Relaxed structures: InAlAsSb

One point defect at a time was put into InAlAsSb: As vacancy (site 3 of 4); In vacancy (next to 4 As); In vacancy (next to 3 As and 1 Sb). The perfect cell has 32 atoms. Its lattice was held, and the atoms relaxed.

InAlAsSb (Cm), relaxed in r2SCAN:
{"group": "Cm", "cell": {"a": 28.315, "b": 4.332, "c": 7.516, "beta": 94.98}, "sites": [["Al", "2a", 0.1201, 0.5, 0.8922], ["Al", "2a", 0.261, 0.5, 0.2526], ["Al", "2a", 0.3762, 0.5, 0.6112], ["Al", "2a", 0.3774, 0, 0.1378], ["As", "2a", 0.09, 0, 0.0149], ["As", "2a", 0.3494, 0.5, 0.2802], ["As", "2a", 0.4631, 0.5, 0.6515], ["As", "2a", 0.4645, 0, 0.1567], ["In", "2a", 0.1257, 0, 0.353], ["In", "2a", 0.2493, 0, 0.7549], ["In", "2a", 0.495, 0.5, 0.9959], ["In", "2a", 0.4953, 0, 0.4993], ["Sb", "2a", 0.0943, 0.5, 0.543], ["Sb", "2a", 0.2147, 0.5, 0.9306], ["Sb", "2a", 0.2255, 0, 0.3909], ["Sb", "2a", 0.3486, 0, 0.7852]]}

InAlAsSb (Cm), relaxed in PBEsol:
{"group": "Cm", "cell": {"a": 28.201, "b": 4.321, "c": 7.484, "beta": 94.91}, "sites": [["Al", "2a", 0.1226, 0.5, 0.862], ["Al", "2a", 0.124, 0, 0.3887], ["Al", "2a", 0.2387, 0, 0.7465], ["Al", "2a", 0.3799, 0, 0.1079], ["As", "2a", 0.0353, 0.5, 0.8431], ["As", "2a", 0.0368, 0, 0.3485], ["As", "2a", 0.1503, 0, 0.72], ["As", "2a", 0.4103, 0.5, 0.9861], ["In", "2a", 0.0046, 0.5, 0.5003], ["In", "2a", 0.0052, 0, 0.0042], ["In", "2a", 0.2509, 0.5, 0.2447], ["In", "2a", 0.3745, 0.5, 0.6485], ["Sb", "2a", 0.1515, 0.5, 0.2146], ["Sb", "2a", 0.2746, 0.5, 0.6089], ["Sb", "2a", 0.2854, 0, 0.0681], ["Sb", "2a", 0.4054, 0, 0.4577]]}

A neutral As vacancy (site 3 of 4) in InAlAsSb (Cm), 32-atom cell, relaxed in r2SCAN:
31
Lattice="0 8.6649 0 0.6554 -4.3324 -7.4869 -14.1577 -2.1662 -0.0059" pbc="T T T"
In -12.888 -2.164 -7.48
Sb -5.493 -2.235 -6.954
Sb -5.507 2.237 -6.935
Al -2.806 -2.323 -6.834
Al -2.813 2.326 -6.824
Sb -9.316 -4.325 -5.864
Sb -9.376 -0.01 -5.941
In -6.572 -0.009 -5.681
In -6.505 4.345 -5.425
As -12.68 2.164 -4.959
As -12.757 -2.165 -4.867
Al -10.285 -2.162 -4.604
Al -10.254 2.159 -4.624
Sb -2.487 -2.497 -4.142
Sb -2.475 2.498 -4.129
In 0.276 -2.23 -3.89
In 0.292 2.23 -3.864
Sb -6.113 0.002 -2.957
In -3.256 0 -3.015
Sb -5.913 4.334 -2.708
As -9.7 -2.164 -2.14
As -9.704 2.163 -2.147
Al -7.203 -2.165 -1.891
Al -7.214 2.169 -1.899
As -13.034 -0.045 -1.294
As -13.071 4.372 -1.325
Al -10.555 -0.004 -1.06
Al -10.599 4.335 -1.103
In -3.392 4.335 -1.038
As -2.533 -0.002 -0.426
In -14.061 6.494 -0.022

A neutral As vacancy (site 3 of 4) in InAlAsSb (Cm), 32-atom cell, relaxed in PBEsol:
31
Lattice="0 8.6427 0 0.6484 -4.3213 -7.4558 -14.1004 -2.1607 -0.014" pbc="T T T"
In -12.905 -2.166 -7.457
Sb -5.443 -2.21 -6.948
Sb -5.472 2.22 -6.925
Al -2.76 -2.288 -6.794
Al -2.781 2.298 -6.784
Sb -9.344 -0.015 -5.92
Sb -9.267 -4.31 -5.844
In -6.548 -0.011 -5.657
In -6.455 4.342 -5.428
As -12.64 2.162 -4.938
As -12.748 -2.162 -4.846
Al -10.269 -2.159 -4.593
Al -10.21 2.155 -4.609
Sb -2.522 -2.532 -4.082
Sb -2.507 2.531 -4.071
In 0.241 -2.232 -3.863
In 0.264 2.231 -3.839
In -3.229 -0.001 -3.001
Sb -6.079 0 -2.942
Sb -5.844 4.325 -2.718
As -9.675 -2.164 -2.135
As -9.666 2.161 -2.141
Al -7.178 -2.172 -1.903
Al -7.179 2.175 -1.91
As -12.991 -0.049 -1.296
As -13.04 4.355 -1.323
Al -10.512 0 -1.056
Al -10.57 4.316 -1.101
In -3.274 4.332 -1.13
As -2.526 -0.001 -0.416
In -14.005 6.476 -0.026

A neutral In vacancy (next to 4 As) in InAlAsSb (Cm), 32-atom cell, relaxed in r2SCAN:
31
Lattice="0 8.6649 0 0.6554 -4.3324 -7.4869 -14.1577 -2.1662 -0.0059" pbc="T T T"
Sb -5.449 -2.166 -6.965
Sb -5.454 2.166 -6.973
Al -2.753 -2.255 -6.755
Al -2.756 2.252 -6.757
Sb -9.396 -4.342 -5.883
Sb -9.399 0.01 -5.884
In -6.625 -4.333 -5.644
In -6.626 0.001 -5.648
As -12.729 2.167 -5.035
As -12.73 -2.165 -4.906
Al -10.309 -2.166 -4.568
Al -10.352 2.166 -4.54
Sb -2.269 -2.134 -4.106
Sb -2.273 2.134 -4.106
In -13.625 0.047 -3.704
In -13.622 4.287 -3.703
Sb -6.099 -0.001 -2.92
Sb -6.095 4.332 -2.911
In -3.273 4.334 -2.635
In -3.289 -0.001 -2.508
As -9.737 -2.167 -2.097
As -9.728 2.167 -2.08
Al -7.269 -2.164 -1.894
Al -7.26 2.162 -1.886
As -13.117 -0.14 -1.112
Al -10.684 -0.002 -1.05
Al -10.686 4.334 -1.051
As -13.12 4.476 -1.111
As -2.285 -0.002 -0.102
In -13.956 2.168 -0.059
As -2.517 4.332 -0.107

A neutral In vacancy (next to 4 As) in InAlAsSb (Cm), 32-atom cell, relaxed in PBEsol:
31
Lattice="0 8.6427 0 0.6484 -4.3213 -7.4558 -14.1004 -2.1607 -0.014" pbc="T T T"
Sb -5.41 2.168 -6.954
Sb -5.416 -2.171 -6.95
Al -2.704 2.246 -6.75
Al -2.709 -2.248 -6.749
Sb -9.374 -4.339 -5.849
Sb -9.358 0.014 -5.85
In -6.6 -4.327 -5.627
In -6.577 0.002 -5.637
As -12.727 2.161 -5.135
As -12.704 -2.157 -4.897
Al -10.279 -2.159 -4.538
Al -10.359 2.155 -4.517
Sb -2.231 -2.129 -4.099
Sb -2.239 2.131 -4.099
In -13.533 0.081 -3.667
In -13.524 4.242 -3.661
Sb -6.064 0.002 -2.908
Sb -6.075 4.315 -2.898
In -3.25 4.324 -2.65
In -3.249 -0.001 -2.518
As -9.722 -2.163 -2.068
As -9.745 2.158 -2.057
Al -7.249 -2.157 -1.891
Al -7.267 2.152 -1.885
As -13.137 -0.218 -1.06
As -13.139 4.56 -1.052
Al -10.696 -0.011 -1.036
Al -10.699 4.326 -1.032
As -2.188 0.001 -0.125
In -13.852 2.168 -0.109
As -2.475 4.321 -0.127

A neutral In vacancy (next to 3 As and 1 Sb) in InAlAsSb (Cm), 32-atom cell, relaxed in r2SCAN:
31
Lattice="0 8.6649 0 0.6554 -4.3324 -7.4869 -14.1577 -2.1662 -0.0059" pbc="T T T"
In -13.319 -2.1 -7.453
In -13.309 2.102 -7.441
Sb -5.503 2.144 -6.953
Sb -5.42 -2.154 -6.89
Al -2.799 2.159 -6.71
Al -2.698 -2.169 -6.638
Sb -9.422 -4.333 -5.854
Sb -9.523 -0.005 -5.836
In -6.629 -4.335 -5.637
In -6.716 -0.008 -5.629
As -12.885 -2.334 -4.813
As -12.871 2.34 -4.801
Al -10.44 -2.213 -4.525
Al -10.421 2.209 -4.513
Sb -1.641 -2.162 -4.11
Sb -2.291 2.166 -4.09
In -13.634 0.003 -3.815
Sb -6.052 -0.026 -2.921
Sb -6.042 4.363 -2.92
In -3.178 -0.148 -2.737
In -3.172 4.483 -2.74
As -9.75 -2.17 -2.078
As -9.687 2.176 -2.067
Al -7.264 -2.166 -1.901
Al -7.167 2.172 -1.869
As -13.144 4.335 -1.372
As -13.101 0.005 -1.188
Al -10.653 0.01 -1.029
Al -10.715 4.328 -1.043
As -2.518 -0.018 -0.161
As -2.517 4.343 -0.165

A neutral In vacancy (next to 3 As and 1 Sb) in InAlAsSb (Cm), 32-atom cell, relaxed in PBEsol:
31
Lattice="0 8.6427 0 0.6484 -4.3213 -7.4558 -14.1004 -2.1607 -0.014" pbc="T T T"
In -13.28 -2.073 -7.456
In -13.265 2.074 -7.435
Sb -5.525 2.128 -6.917
Sb -5.365 -2.131 -6.818
Al -2.818 2.154 -6.674
Al -2.612 -2.16 -6.586
Sb -9.402 -4.322 -5.834
Sb -9.582 -0.012 -5.799
In -6.611 -4.314 -5.603
In -6.757 -0.015 -5.592
As -12.929 -2.345 -4.821
As -12.897 2.357 -4.799
Al -10.458 -2.241 -4.493
Al -10.414 2.226 -4.475
Sb -1.202 -2.151 -4.121
Sb -2.331 2.164 -4.055
In -13.629 0.007 -3.818
Sb -5.993 -0.042 -2.911
Sb -5.975 4.368 -2.902
In -3.1 -0.244 -2.759
In -3.095 4.568 -2.757
As -9.744 -2.174 -2.064
As -9.638 2.176 -2.047
Al -7.253 -2.163 -1.903
Al -7.09 2.166 -1.841
As -13.155 4.322 -1.451
As -13.079 0.004 -1.2
Al -10.629 0.014 -1.035
Al -10.715 4.306 -1.048
As -2.511 -0.034 -0.168
As -2.51 4.351 -0.17
